Relaxed structures: PbSi5N8

In PbSi5N8, one N atom in 16 (next to 1 Pb and 3 Si) was replaced by C, O or S. All runs used one cell of 28 atoms, in which the atoms and the lattice relaxed.

C substituting for N (next to 1 Pb and 3 Si) in PbSi5N8 (R-3m), 1 in 16, relaxed in PBEsol:
28
Lattice="-5.6725 0.0016 -0.0272 2.8377 -4.915 0 2.8825 -1.6124 9.5114" pbc="T T T"
Si 0.018 -4.91 -0.012
Si -4.239 -2.448 -0.022
Si -1.406 -2.445 -0.012
N -2.821 -3.265 0.967
N -4.239 -0.811 0.967
N -1.412 -0.815 0.975
N 0.013 -3.269 1.106
Si 2.841 -4.913 1.701
Pb -2.826 -1.631 2.358
Si 0.011 -3.271 3.064
N 2.82 -4.925 3.584
N 0.012 -4.916 3.743
N -1.414 -2.446 3.743
N 1.433 -2.45 3.765
Si 2.834 -3.276 4.765
Si -1.413 -0.816 4.753
Si 1.417 -0.823 4.765
C -1.405 -4.088 5.688
N 1.435 -4.094 5.748
N 0.01 -1.625 5.748
N -2.822 -1.63 5.857
Si 0.039 -3.254 6.469
Pb 2.899 -4.879 7.116
Si -2.788 -1.61 7.769
N 0.066 -3.238 8.399
N 1.491 -5.692 8.48
N 4.311 -5.701 8.519
N 2.894 -3.246 8.519

O substituting for N (next to 1 Pb and 3 Si) in PbSi5N8 (R-3m), 1 in 16, relaxed in PBEsol:
28
Lattice="-5.6372 0.0762 -0.1056 2.8846 -4.9962 0 3.0151 -1.59 10.7474" pbc="T T T"
Si -2.545 -4.8 0.313
N 0.054 -3.299 0.453
N -2.73 -3.123 0.702
N -4.07 -0.803 0.702
N -1.305 -0.753 0.673
Pb -2.695 -1.556 2.522
N 1.49 -2.47 4.548
N 0.103 -5.012 4.578
Si 0.014 -3.323 4.634
N -1.405 -2.401 4.578
N 2.982 -4.94 4.916
Si 2.799 -3.286 5.533
Si 1.438 -0.929 5.533
Si 1.527 -5.78 5.58
N -2.733 -1.578 6.598
N 1.538 -4.051 6.725
N 0.145 -1.639 6.725
O -1.055 -3.94 6.803
Si 0.227 -3.2 7.563
Pb 2.952 -4.957 8.073
Si -2.741 -1.582 8.423
N 4.464 -5.794 9.332
N 2.983 -3.229 9.332
N 1.401 -5.853 9.418
N 0.22 -3.204 9.35
Si -1.127 -3.981 10.438
Si 1.696 -3.954 10.504
Si 0.308 -1.551 10.504
